Relaxed structures: Ge2InSbTe5

In Ge2InSbTe5, one Te atom in 20 (site 3 of 5) was replaced by As, I or Bi. All runs used one cell of 36 atoms, in which the atoms and the lattice relaxed.

Ge2InSbTe5 (P3m1), relaxed in r2SCAN+rVV10:
{"group": "P3m1", "cell": {"a": 4.207, "c": 17.455}, "sites": [["Ge", "1b", "1/3", "2/3", 0.3348], ["Ge", "1b", "1/3", "2/3", 0.6672], ["In", "1c", "2/3", "1/3", 0.8847], ["Sb", "1a", 0, 0, 0.1108], ["Te", "1a", 0, 0, 0.4152], ["Te", "1a", 0, 0, 0.7947], ["Te", "1b", "1/3", "2/3", 0.9951], ["Te", "1c", "2/3", "1/3", 0.211], ["Te", "1c", "2/3", "1/3", 0.5864]]}

As substituting for Te (site 3 of 5) in Ge2InSbTe5 (P3m1), 1 in 20, relaxed in r2SCAN+rVV10:
{"group": "P3m1", "cell": {"a": 8.385, "c": 17.365}, "sites": [["As", "1a", 0, 0, 0.01], ["Ge", "1a", 0, 0, 0.3324], ["Ge", "1a", 0, 0, 0.6656], ["Ge", "3d", 0.0021, 0.501, 0.33], ["Ge", "3d", 0.5002, 0.0004, 0.668], ["In", "1c", "2/3", "1/3", 0.1159], ["In", "3d", 0.1574, 0.3149, 0.1083], ["Sb", "1b", "1/3", "2/3", 0.8869], ["Sb", "3d", 0.3234, 0.1617, 0.8953], ["Te", "1b", "1/3", "2/3", 0.1931], ["Te", "1b", "1/3", "2/3", 0.5867], ["Te", "1c", "2/3", "1/3", 0.4105], ["Te", "1c", "2/3", "1/3", 0.7976], ["Te", "3d", 0.1657, 0.3315, 0.7903], ["Te", "3d", 0.167, 0.334, 0.4126], ["Te", "3d", 0.3331, 0.1665, 0.2054], ["Te", "3d", 0.3343, 0.1672, 0.586], ["Te", "3d", 0.5015, 0.0029, 0.0045]]}

As substituting for Te (site 3 of 5) in Ge2InSbTe5 (P3m1), 1 in 20, relaxed in rVV10:
{"group": "P3m1", "cell": {"a": 8.586, "c": 17.597}, "sites": [["As", "1a", 0, 0, 0.0104], ["Ge", "1a", 0, 0, 0.337], ["Ge", "1a", 0, 0, 0.6605], ["Ge", "3d", 0.0019, 0.5009, 0.3348], ["Ge", "3d", 0.5002, 0.0005, 0.6624], ["In", "1c", "2/3", "1/3", 0.1177], ["In", "3d", 0.1572, 0.3144, 0.1102], ["Sb", "1b", "1/3", "2/3", 0.8873], ["Sb", "3d", 0.3245, 0.1623, 0.8944], ["Te", "1b", "1/3", "2/3", 0.1943], ["Te", "1b", "1/3", "2/3", 0.5809], ["Te", "1c", "2/3", "1/3", 0.4156], ["Te", "1c", "2/3", "1/3", 0.7962], ["Te", "3d", 0.1658, 0.3316, 0.7897], ["Te", "3d", 0.167, 0.334, 0.4176], ["Te", "3d", 0.3333, 0.1666, 0.2076], ["Te", "3d", 0.3343, 0.1671, 0.5802], ["Te", "3d", 0.5015, 0.0029, 0.0033]]}

I substituting for Te (site 3 of 5) in Ge2InSbTe5 (P3m1), 1 in 20, relaxed in r2SCAN+rVV10:
{"group": "P3m1", "cell": {"a": 8.392, "c": 17.713}, "sites": [["Ge", "1a", 0, 0, 0.3323], ["Ge", "1a", 0, 0, 0.6694], ["Ge", "3d", 0.002, 0.501, 0.6611], ["Ge", "3d", 0.5006, 0.0013, 0.3351], ["I", "1a", 0, 0, 0.002], ["In", "1c", "2/3", "1/3", 0.1196], ["In", "3d", 0.1735, 0.347, 0.1199], ["Sb", "1b", "1/3", "2/3", 0.9076], ["Sb", "3d", 0.3382, 0.1691, 0.8781], ["Te", "1b", "1/3", "2/3", 0.2148], ["Te", "1b", "1/3", "2/3", 0.5809], ["Te", "1c", "2/3", "1/3", 0.4159], ["Te", "1c", "2/3", "1/3", 0.7806], ["Te", "3d", 0.0009, 0.5004, 0.0065], ["Te", "3d", 0.1664, 0.3328, 0.414], ["Te", "3d", 0.1704, 0.3407, 0.7871], ["Te", "3d", 0.3294, 0.1647, 0.2059], ["Te", "3d", 0.3313, 0.1657, 0.5845]]}

I substituting for Te (site 3 of 5) in Ge2InSbTe5 (P3m1), 1 in 20, relaxed in rVV10:
{"group": "P3m1", "cell": {"a": 8.617, "c": 17.816}, "sites": [["Ge", "1a", 0, 0, 0.3372], ["Ge", "1a", 0, 0, 0.6622], ["Ge", "3d", 0.0033, 0.5017, 0.6574], ["Ge", "3d", 0.5009, 0.0018, 0.3395], ["I", "1a", 0, 0, 0.0008], ["In", "1c", "2/3", "1/3", 0.1192], ["In", "3d", 0.1733, 0.3465, 0.1215], ["Sb", "1b", "1/3", "2/3", 0.8977], ["Sb", "3d", 0.3405, 0.1703, 0.8814], ["Te", "1b", "1/3", "2/3", 0.217], ["Te", "1b", "1/3", "2/3", 0.5758], ["Te", "1c", "2/3", "1/3", 0.4211], ["Te", "1c", "2/3", "1/3", 0.7828], ["Te", "3d", 0.0006, 0.5003, 0.0028], ["Te", "3d", 0.1661, 0.3322, 0.4191], ["Te", "3d", 0.1688, 0.3376, 0.7868], ["Te", "3d", 0.3315, 0.1657, 0.2078], ["Te", "3d", 0.3323, 0.1662, 0.5792]]}

Bi substituting for Te (site 3 of 5) in Ge2InSbTe5 (P3m1), 1 in 20, relaxed in r2SCAN+rVV10:
{"group": "P3m1", "cell": {"a": 8.428, "c": 17.423}, "sites": [["Bi", "1a", 0, 0, 0.0083], ["Ge", "1a", 0, 0, 0.3335], ["Ge", "1a", 0, 0, 0.665], ["Ge", "3d", 0.5001, 0.0002, 0.6666], ["Ge", "3d", 0.5007, 0.0015, 0.3331], ["In", "1c", "2/3", "1/3", 0.1134], ["In", "3d", 0.163, 0.3261, 0.1152], ["Sb", "1b", "1/3", "2/3", 0.8858], ["Sb", "3d", 0.332, 0.166, 0.89], ["Te", "1b", "1/3", "2/3", 0.199], ["Te", "1b", "1/3", "2/3", 0.5859], ["Te", "1c", "2/3", "1/3", 0.4139], ["Te", "1c", "2/3", "1/3", 0.7885], ["Te", "3d", 0.1664, 0.3329, 0.4138], ["Te", "3d", 0.1667, 0.3334, 0.7883], ["Te", "3d", 0.3334, 0.1667, 0.5856], ["Te", "3d", 0.338, 0.169, 0.2071], ["Te", "3d", 0.5018, 0.0036, 0.0025]]}

Bi substituting for Te (site 3 of 5) in Ge2InSbTe5 (P3m1), 1 in 20, relaxed in rVV10:
{"group": "P3m1", "cell": {"a": 8.625, "c": 17.684}, "sites": [["Bi", "1a", 0, 0, 0.0085], ["Ge", "1a", 0, 0, 0.3377], ["Ge", "1a", 0, 0, 0.66], ["Ge", "3d", 0.0005, 0.5003, 0.6608], ["Ge", "3d", 0.5007, 0.0014, 0.3379], ["In", "1c", "2/3", "1/3", 0.1149], ["In", "3d", 0.1621, 0.3241, 0.1174], ["Sb", "1b", "1/3", "2/3", 0.8863], ["Sb", "3d", 0.3333, 0.1667, 0.8893], ["Te", "1b", "1/3", "2/3", 0.2001], ["Te", "1b", "1/3", "2/3", 0.5796], ["Te", "1c", "2/3", "1/3", 0.4189], ["Te", "1c", "2/3", "1/3", 0.7871], ["Te", "3d", 0.1663, 0.3326, 0.4186], ["Te", "3d", 0.1669, 0.3337, 0.7878], ["Te", "3d", 0.3332, 0.1666, 0.58], ["Te", "3d", 0.3389, 0.1695, 0.2098], ["Te", "3d", 0.5018, 0.0037, 0.001]]}
